CaNi2Al (R-3m)

This crystal was built from CaNi2Ga (R-3m) by replacing Ga by Al.

Method
r2SCAN: meta-GGA DFT (our DFT code), gave the structure
PBEsol: plane-wave DFT (our DFT code), relaxed for itself

Computing times, on virtual CPUs of a shared AMD EPYC server
Method | k-points | One run
r2SCAN (our DFT code) | 11×11×11 | 50 s on 1 CPU
PBEsol (our DFT code) | 11×11×11 | 36 s on 1 CPU
rSCAN (VASP) | 11×11×11 | not given
MS1 (VASP) | 11×11×11 | not given
HSE06 (our DFT code) | 9×9×9 | 51 s on 4 CPUs
PBEsol+DMFT (w2dynamics) | 12×12×12 | not given
One run is the wall time to compute the 4-atom cell from scratch, at fixed geometry with those k-points, plus any analysis of its bands, orbitals and charges, which differs between methods. DMFT's k-points and times are for primitive cells, which can have fewer atoms, and one run covers its bands and all the iterations of its loop.

The properties listed below are for a state with no moment on Ni. The plasma energy is the unscreened one, from the bands' slopes on the Fermi surface, which was sampled on a fine grid of its own, and not on the k-mesh. It is not the plasmon's energy, which is shifted by transitions between bands. Among metals that have been measured, Drude fits to optical data mostly come within 10% of such values for simple and noble metals. They are up to about 40% lower for transition metals and their compounds, and lower still for strongly correlated ones. The mean over directions is a root mean square, and can be far from the value in any one direction: here the values in the basal plane and along c differ by a factor of up to 2.3. The resistivity is only the part that phonons cause in a perfect, ordered crystal, by the Boltzmann equation with harmonic phonons and no thermal expansion. In tests, half of 74 compounds measured 1.1 to 2 times r2SCAN's value, or 1.2 to 2.1 times PBEsol's, in part from their defects. A quarter measured more, carbides often several times as much, and a few about a third less than was computed. The mean over directions is the inverse of the mean conductivity, and is near a polycrystal's value.

Structure
The crystal is trigonal (R-3m). Its primitive cell in POSCAR format:
CaNi2Al
1.0
-4.1115 0 0
2.0557 -3.5606 0
2.0557 1.1869 4.9384
Ca Ni Al
1 2 1
Direct
0 0 0
0.3766 0.1883 0.5649
0.6234 0.8117 0.435
0 0.5 0.5

Stability
At 0 K, r2SCAN finds no imaginary vibration in a supercell of 256 atoms.

Properties
Property | Method and value
Formation energy (eV/atom) | r2SCAN gives −0.358, PBEsol gives −0.354
Volume per atom (Å³) | r2SCAN gives 18.07, PBEsol gives 17.68
Resistivity from phonons at 300 K (mean over directions), in μΩ cm | r2SCAN gives 12.0, PBEsol gives 10.6
Drude plasma energy (mean over directions), in eV | r2SCAN gives 5.28, PBEsol gives 5.27

It has no band gap in r2SCAN. It has none in HSE06 either. Dynamical mean-field theory (PBEsol+DMFT in w2dynamics; U = 8.5 eV and J = 0.93 eV on Ni d) describes the paramagnet at 600 K. Such results depend on U and J. The paramagnet is a Fermi liquid. It has a mass enhancement of 1.2 and no large unscreened d moment.